Relaxed structures: Cu5AuSn2

Biaxial strain was applied to Cu5AuSn2 in the (010) plane. Positive strain is tensile. Indices refer to the conventional cell of the ordered crystal (Amm2). On the hexagonal axes of the simpler crystal in which Cu and Au aren't told apart, (010) is of the type {11-20}. The atoms and the rest of the lattice relaxed, so that the only stress is the imposed one.

Cu5AuSn2 (Amm2), relaxed in r2SCAN (GPAW):
{"group": "Amm2", "cell": {"a": 4.297, "b": 5.735, "c": 9.81}, "sites": [["Au", "2a", 0, 0, 0.839], ["Cu", "2b", 0.5, 0, 0.1543], ["Cu", "4d", 0, 0.2254, 0.0812], ["Cu", "4e", 0.5, 0.2435, 0.9276], ["Sn", "2a", 0, 0, 0.3324], ["Sn", "2b", 0.5, 0, 0.6566]]}

Cu5AuSn2 (Amm2), -0.5% biaxial strain in the (010) plane, relaxed in PBEsol (VASP):
{"group": "Amm2", "cell": {"a": 4.26, "b": 5.73, "c": 9.637}, "sites": [["Au", "2a", 0, 0, 0.838], ["Cu", "2b", 0.5, 0, 0.1566], ["Cu", "4d", 0, 0.2243, 0.0817], ["Cu", "4e", 0.5, 0.2388, 0.9263], ["Sn", "2a", 0, 0, 0.3345], ["Sn", "2b", 0.5, 0, 0.655]]}

Cu5AuSn2 (Amm2), +0.5% biaxial strain in the (010) plane, relaxed in PBEsol (VASP):
{"group": "Amm2", "cell": {"a": 4.303, "b": 5.66, "c": 9.734}, "sites": [["Au", "2a", 0, 0, 0.8398], ["Cu", "2b", 0.5, 0, 0.1548], ["Cu", "4d", 0, 0.2273, 0.0812], ["Cu", "4e", 0.5, 0.2417, 0.9266], ["Sn", "2a", 0, 0, 0.3324], ["Sn", "2b", 0.5, 0, 0.6572]]}

Cu5AuSn2 (Amm2), +1% biaxial strain in the (010) plane, relaxed in PBEsol (VASP):
{"group": "Amm2", "cell": {"a": 4.324, "b": 5.628, "c": 9.782}, "sites": [["Au", "2a", 0, 0, 0.8408], ["Cu", "2b", 0.5, 0, 0.1539], ["Cu", "4d", 0, 0.2289, 0.0811], ["Cu", "4e", 0.5, 0.243, 0.9267], ["Sn", "2a", 0, 0, 0.3314], ["Sn", "2b", 0.5, 0, 0.6582]]}

Cu5AuSn2 (Amm2), +1% biaxial strain in the (010) plane, relaxed in r2SCAN (GPAW):
{"group": "Amm2", "cell": {"a": 4.34, "b": 5.673, "c": 9.905}, "sites": [["Au", "2a", 0, 0, 0.8408], ["Cu", "2b", 0.5, 0, 0.1522], ["Cu", "4d", 0, 0.2281, 0.0811], ["Cu", "4e", 0.5, 0.2459, 0.9278], ["Sn", "2a", 0, 0, 0.3307], ["Sn", "2b", 0.5, 0, 0.6583]]}

Cu5AuSn2 (Amm2), +1% biaxial strain in the (010) plane, other dimensions held, relaxed in PBEsol (VASP):
{"group": "Amm2", "cell": {"a": 4.324, "b": 5.693, "c": 9.782}, "sites": [["Au", "2a", 0, 0, 0.8397], ["Cu", "2b", 0.5, 0, 0.1546], ["Cu", "4d", 0, 0.2262, 0.0811], ["Cu", "4e", 0.5, 0.2406, 0.927], ["Sn", "2a", 0, 0, 0.3325], ["Sn", "2b", 0.5, 0, 0.6571]]}
